Relaxed structures: Ru4GeSi

In Ru4GeSi at 6 GPa, every Ru atom was replaced by Co or Pt. Each began in the structure of Ru4GeSi, and the atoms and the lattice relaxed at 6 GPa within its symmetry.

Ru4GeSi (P-6m2), at 6 GPa, relaxed in PBEsol (VASP):
{"group": "P-6m2", "cell": {"a": 4.172, "c": 5.207}, "sites": [["Ge", "1c", "1/3", "2/3", 0], ["Ru", "1a", 0, 0, 0], ["Ru", "1d", "1/3", "2/3", 0.5], ["Ru", "2i", "2/3", "1/3", 0.2536], ["Si", "1b", 0, 0, 0.5]]}

Co4GeSi (P-6m2), at 6 GPa, relaxed in PBEsol (VASP):
{"group": "P-6m2", "cell": {"a": 3.871, "c": 4.837}, "sites": [["Co", "1a", 0, 0, 0], ["Co", "1d", "1/3", "2/3", 0.5], ["Co", "2i", "2/3", "1/3", 0.2542], ["Ge", "1c", "1/3", "2/3", 0], ["Si", "1b", 0, 0, 0.5]]}

Pt4GeSi (P-6m2), at 6 GPa, relaxed in PBEsol (VASP):
{"group": "P-6m2", "cell": {"a": 4.132, "c": 5.887}, "sites": [["Ge", "1c", "1/3", "2/3", 0], ["Pt", "1a", 0, 0, 0], ["Pt", "1d", "1/3", "2/3", 0.5], ["Pt", "2i", "2/3", "1/3", 0.2545], ["Si", "1b", 0, 0, 0.5]]}
